Relaxed structures: PbBiO2Br

In PbBiO2Br, every Bi atom was replaced by P, Sb or La. Each began in the structure of PbBiO2Br, and the atoms and the lattice relaxed within its symmetry.

PbBiO2Br (I4mm), relaxed in r2SCAN (VASP):
{"group": "I4mm", "cell": {"a": 3.976, "c": 13.126}, "sites": [["Bi", "2a", 0, 0, 0.6884], ["Br", "2a", 0, 0, 0.3386], ["O", "4b", 0, 0.5, 0.105], ["Pb", "2a", 0, 0, 0.0023]]}

PbBiO2Br (I4mm), relaxed in PBEsol (VASP):
{"group": "I4mm", "cell": {"a": 3.954, "c": 12.818}, "sites": [["Bi", "2a", 0, 0, 0.6912], ["Br", "2a", 0, 0, 0.3383], ["O", "4b", 0, 0.5, 0.1047], ["Pb", "2a", 0, 0, 0.0003]]}

PbBiO2Br (I4mm), relaxed in WC (GPAW):
{"group": "I4mm", "cell": {"a": 3.949, "c": 12.797}, "sites": [["Bi", "2a", 0, 0, 0.6913], ["Br", "2a", 0, 0, 0.3385], ["O", "4b", 0, 0.5, 0.1046], ["Pb", "2a", 0, 0, 0.0002]]}

PbBiO2Br (I4mm), relaxed in SCAN (VASP):
{"group": "I4mm", "cell": {"a": 3.961, "c": 13.035}, "sites": [["Bi", "2a", 0, 0, 0.6892], ["Br", "2a", 0, 0, 0.3384], ["O", "4b", 0, 0.5, 0.1045], ["Pb", "2a", 0, 0, 0.0026]]}

PbPO2Br (I4mm), unstable to distortion according to a learned potential, relaxed in PBEsol (VASP):
{"group": "I4mm", "cell": {"a": 3.589, "c": 13.208}, "sites": [["Br", "2a", 0, 0, 0.3536], ["O", "4b", 0, 0.5, 0.1168], ["P", "2a", 0, 0, 0.6651], ["Pb", "2a", 0, 0, 0.9868]]}

PbPO2Br (I4mm), unstable to distortion according to a learned potential, relaxed in SCAN (VASP):
{"group": "I4mm", "cell": {"a": 3.592, "c": 13.426}, "sites": [["Br", "2a", 0, 0, 0.3562], ["O", "4b", 0, 0.5, 0.1154], ["P", "2a", 0, 0, 0.6636], ["Pb", "2a", 0, 0, 0.9886]]}

PbSbO2Br (I4mm), relaxed in r2SCAN (VASP):
{"group": "I4mm", "cell": {"a": 3.877, "c": 13.196}, "sites": [["Br", "2a", 0, 0, 0.3561], ["O", "4b", 0, 0.5, 0.1069], ["Pb", "2a", 0, 0, 0.9914], ["Sb", "2a", 0, 0, 0.6779]]}

PbSbO2Br (I4mm), relaxed in PBEsol (VASP):
{"group": "I4mm", "cell": {"a": 3.87, "c": 12.732}, "sites": [["Br", "2a", 0, 0, 0.3507], ["O", "4b", 0, 0.5, 0.1074], ["Pb", "2a", 0, 0, 0.9907], ["Sb", "2a", 0, 0, 0.683]]}

PbSbO2Br (I4mm), relaxed in SCAN (VASP):
{"group": "I4mm", "cell": {"a": 3.866, "c": 13.056}, "sites": [["Br", "2a", 0, 0, 0.3549], ["O", "4b", 0, 0.5, 0.1065], ["Pb", "2a", 0, 0, 0.9921], ["Sb", "2a", 0, 0, 0.6792]]}

PbLaO2Br (I4mm), relaxed in WC (GPAW):
{"group": "I4mm", "cell": {"a": 4.074, "c": 12.782}, "sites": [["Br", "2a", 0, 0, 0.3289], ["La", "2a", 0, 0, 0.6924], ["O", "4b", 0, 0.5, 0.1039], ["Pb", "2a", 0, 0, 0.0101]]}

PbLaO2Br (I4mm), relaxed in SCAN (VASP):
{"group": "I4mm", "cell": {"a": 4.091, "c": 13.082}, "sites": [["Br", "2a", 0, 0, 0.3282], ["La", "2a", 0, 0, 0.6899], ["O", "4b", 0, 0.5, 0.1042], ["Pb", "2a", 0, 0, 0.0126]]}
